TlGaBiI (P63mc)

TlGaBiI was modelled from InGaBiCl (P63mc; itself made from GaSe by substitution) by replacing Cl by I, then replacing In by Tl.

GPAW relaxed the cell in PBE, with GPAW's PBE PAW data sets, plane waves to 550 eV, Gaussian smearing of 0.1 eV. A copy was also relaxed with the machine-learned potential PET-OMAD-S and PBEsol (VASP).

Computing times, on virtual CPUs of a shared server
Method | k-points | One run
PBE (GPAW) | 8×8×3 | 2.3 min on 2 CPUs
PBEsol (VASP) | 8×8×3 | not given
rSCAN (VASP) | 8×8×3 | not given
PET-OMAD-S | n/a | under 1 s on 1 CPU
One run is the wall time to compute the 8-atom cell from scratch, at fixed geometry with those k-points, plus any analysis of its bands, orbitals and charges, which differs between methods.

The density of states is a broadened average over interpolated bands, and can be 20% or more from the value at the Fermi level itself. The orbitals' densities at the program's own Fermi level add up to more than the PBE density of states. Two such values in three are over 10% too low, and some by half. The formation energy's elemental references include the I2 molecule.

The crystal is hexagonal (P63mc). Its primitive cell in JSON:
{"lattice_angstrom": [[5.2344, 0.0, 0.0], [-2.6172, 4.5332, 0.0], [0.0, 0.0, 13.2492]], "species": ["I", "I", "Ga", "Ga", "Tl", "Tl", "Bi", "Bi"], "fractional": [[0.6667, 0.3333, 0.3686], [0.3333, 0.6667, 0.8686], [0.6667, 0.3333, 0.8778], [0.3333, 0.6667, 0.3778], [0.3333, 0.6667, 0.1603], [0.6667, 0.3333, 0.6603], [0.3333, 0.6667, 0.5933], [0.6667, 0.3333, 0.0933]]}

At 0 K, PET-OMAD-S finds no imaginary vibration in a supercell of 32 atoms.

Property | PBE | PET-OMAD-S | PBEsol
Formation energy (eV/atom) | −0.062 | −0.012 | −0.028
Volume per atom (Å³) | 39.30 | 36.34 | 36.61
Bulk modulus (GPa) | n/a | 27 | n/a
Density of states at E_F (states/eV per atom) | 0.19 | n/a | 0.16

It has no band gap in PBE, and the states at the Fermi level are mainly Bi p and I p.